Relaxed structures: Pt7Ag4

Films of Pt7Ag4 were cut with (001) or (100) faces. Each has the bulk's composition, and bare surfaces. Indices refer to the conventional cell of the ordered crystal (C2/m). On the cubic axes of the simpler crystal in which Ag and Pt aren't told apart, (001) is of the type {533} and (100) is of the type {211}. The in-plane lattice was held at the bulk's, and all atoms relaxed.

The (100) surface of Pt7Ag4 (C2/m), 8.9 Å film, relaxed in r2SCAN:
11
Lattice="2.7704 0 0 0 6.9981 0 0 0 20.9883" pbc="T T F"
Ag 0 6.941 6.427
Pt 1.385 4.734 7.39
Ag 0 2.333 7.838
Pt 1.385 0.056 8.932
Pt 0 4.6 9.703
Pt 1.385 2.329 10.494
Pt 0 0.059 11.285
Pt 1.385 4.602 12.056
Ag 0 2.325 13.15
Pt 1.385 6.922 13.598
Ag 0 4.715 14.562

The (100) surface of Pt7Ag4 (C2/m), 8.9 Å film, relaxed in PBEsol:
11
Lattice="2.7572 0 0 0 6.9132 0 0 0 20.9883" pbc="T T F"
Ag 0 6.845 6.462
Pt 1.379 4.65 7.392
Ag 0 2.291 7.883
Pt 1.379 0.033 8.938
Pt 0 4.552 9.703
Pt 1.379 2.301 10.494
Pt 0 0.05 11.285
Pt 1.379 4.568 12.05
Ag 0 2.311 13.105
Pt 1.379 6.864 13.596
Ag 0 4.67 14.526
